Relaxed structures: MnHfO3

Biaxial strain was applied to MnHfO3 in the (0001) plane. Positive strain is tensile. The atoms and the rest of the lattice relaxed, so that the only stress is the imposed one.

MnHfO3 (R3c), spin-polarized, relaxed in PBE (VASP):
{"group": "R3c", "cell": {"a": 5.384, "c": 14.473}, "sites": [["Hf", "6a", 0, 0, 0.2988], ["Mn", "6a", 0, 0, 0.0141], ["O", "18b", 0.0183, 0.3765, 0.0622]]}

MnHfO3 (R3c), -0.75% biaxial strain in the (0001) plane, spin-polarized, relaxed in PBE (VASP):
{"group": "R3c", "cell": {"a": 5.343, "c": 14.583}, "sites": [["Hf", "6a", 0, 0, 0.2991], ["Mn", "6a", 0, 0, 0.013], ["O", "18b", 0.0184, 0.3756, 0.0624]]}

MnHfO3 (R3c), +0.75% biaxial strain in the (0001) plane, spin-polarized, relaxed in PBE (VASP):
{"group": "R3c", "cell": {"a": 5.424, "c": 14.361}, "sites": [["Hf", "6a", 0, 0, 0.2985], ["Mn", "6a", 0, 0, 0.0151], ["O", "18b", 0.0182, 0.3773, 0.0619]]}

MnHfO3 (R3c), +1.5% biaxial strain in the (0001) plane, spin-polarized, relaxed in PBE (VASP):
{"group": "R3c", "cell": {"a": 5.464, "c": 14.253}, "sites": [["Hf", "6a", 0, 0, 0.2018], ["Mn", "6a", 0, 0, 0.4838], ["O", "18b", 0.0448, 0.3514, 0.2717]]}

MnHfO3 (R3c), +1.5% biaxial strain in the (0001) plane, other dimensions held, spin-polarized, relaxed in PBE (VASP):
{"group": "R3c", "cell": {"a": 5.464, "c": 14.473}, "sites": [["Hf", "6a", 0, 0, 0.2013], ["Mn", "6a", 0, 0, 0.4847], ["O", "18b", 0.0452, 0.3505, 0.2716]]}
